YLuTa2S8 (P2/m)

YLuTa2S8 was built from ScTaS4 (P2/m) by replacing Sc by Y, then making a 1 + 1 superlattice of Y and Lu (100) planes ({0001} on the underlying hexagonal axes).

The geometry is from HSE06+D3 (VASP, 500 eV cutoff) under symmetry constraints. Values from r2SCAN+D3(BJ) (our DFT code) and the machine-learned potential SevenNet-0+D3(BJ) follow a separate relaxation.

Computing times, on virtual CPUs of a shared AMD EPYC server
Method | k-points | One run
HSE06+D3 (VASP) | 5×3×2 | not given
r2SCAN+D3(BJ) (our DFT code) | 7×4×2 | 62 s on 1 CPU
r2SCAN+rVV10 (VASP) | 7×4×2 | not given
HSE12s (VASP) | 4×2×1 | not given
SevenNet-0+D3(BJ) | n/a | under 1 s on 1 CPU
One run is the wall time to compute the 12-atom cell from scratch, at fixed geometry with those k-points, plus any analysis of its bands, orbitals and charges, which differs between methods. Semilocal runs correct the energies, forces and stresses of HSE06+D3 (VASP) for a coarse k-mesh, and a single run's time leaves them out.

The formation energy's elemental references include the S8 molecule. HSE06+D3 (VASP): In tests on layered crystals, this functional mostly had a layer's own lattice within 1%, but put the layers 2 to 3% too far apart. The HSE06+D3 k-mesh is coarse, which can put its gap about 0.05 eV off.

data_YLuTa2S8
_symmetry_space_group_name_H-M 'P2/m'
_symmetry_Int_Tables_number 10
_cell_length_a 6.471
_cell_length_b 3.623
_cell_length_c 11.866
_cell_angle_alpha 90
_cell_angle_beta 90.78
_cell_angle_gamma 90
loop_
_atom_site_label
_atom_site_fract_x
_atom_site_fract_y
_atom_site_fract_z
S1 0.3568 0 0.1188
S2 0.3593 0 0.6195
S3 0.1993 0.5 0.378
S4 0.8051 0.5 0.1199
Lu1 0 0 0
Y1 0 0 0.5
Ta1 0.5 0.5 0
Ta2 0.5 0.5 0.5

At 0 K, rVV10 in our DFT code finds it unstable, with imaginary vibration at the zone centre (down to 142i cm⁻¹).

Property | Method and value
Band gap (eV) | HSE06+D3 gives 0.95, r2SCAN+D3(BJ) gives 0.42
Formation energy (eV/atom) | r2SCAN+D3(BJ) gives −1.633, SevenNet-0+D3(BJ) gives −1.413
Volume per atom (Å³) | HSE06+D3 gives 23.18, r2SCAN+D3(BJ) gives 22.56, SevenNet-0+D3(BJ) gives 21.93
Bulk modulus (GPa) | SevenNet-0+D3(BJ) gives 34

In HSE06+D3 the gap is direct in this ordered cell; the valence edge is mainly S p; the conduction edge is mainly Ta d. rVV10 in our DFT code disagrees on the band gap, giving 0.12 eV. LDA in the program VASP disagrees on the band gap, giving 0.15 eV.